Computed properties of W2Pt3Pd (Pmm2)

The starting structure is a calculated one from the Open Quantum Materials Database.

We optimised the atoms and lattice with plane-wave r2SCAN in our DFT code, keeping the symmetry. We then ran the hybrid HSE06 (our DFT code) on the result. For comparison we relaxed it with PBEsol (our DFT code) and the machine-learned potential PET-OMAD-S.

Computing times, on virtual CPUs of a shared AMD EPYC server
Method | k-points | One run
r2SCAN (our DFT code) | 14×10×5 | 2.1 min on 1 CPU
r2SCAN (VASP) | 14×10×5 | not given
PBEsol (our DFT code) | 14×10×5 | 79 s on 1 CPU
mBEEF (VASP) | 14×10×5 | not given
r2SCAN+rVV10 (VASP) | 14×10×5 | not given
HSE06 (our DFT code) | 13×10×5 | 98 s on 8 CPUs
PET-OMAD-S | n/a | under 1 s on 1 CPU
One run is the wall time to compute the 6-atom cell from scratch, at fixed geometry with those k-points, plus any analysis of its bands, orbitals and charges, which differs between methods.

HSE06 tends to make a metal's bands too wide and its moments too large, so a GGA is often nearer to measurement. The density of states is a broadened average over interpolated bands, and can be 20% or more from the value at the Fermi level itself.

The crystal is orthorhombic, Pmm2 (No. 25), with a = 2.772 Å, b = 3.947 Å, c = 8.272 Å. Its sites are Pd 1a (0, 0, 0.665); W 1a (0, 0, 0.000), 1d (1/2, 1/2, 0.499); Pt 1a (0, 0, 0.340), 1d (1/2, 1/2, 0.162), 1d (1/2, 1/2, 0.833).

Property | r2SCAN | HSE06 | PBEsol | PET-OMAD-S
Formation energy (eV/atom) | −0.287 | n/a | −0.324 | −0.322
Volume per atom (Å³) | 15.08 | n/a | 14.88 | 14.86
Bulk modulus (GPa) | n/a | n/a | 310 | 290
Density of states at E_F (states/eV per atom) | 0.54 | 0.42 | 0.56 | n/a
Shear modulus (GPa) | n/a | n/a | 148 | 131
Debye temperature from elasticity (K) | n/a | n/a | 370 | 348
Highest phonon at Γ (cm⁻¹) | n/a | n/a | 212 | 210

It has no band gap in r2SCAN, and the states at the Fermi level are mainly W d and Pt d. It has none in HSE06 either.

At 0 K, PBEsol finds no imaginary vibration at the zone centre.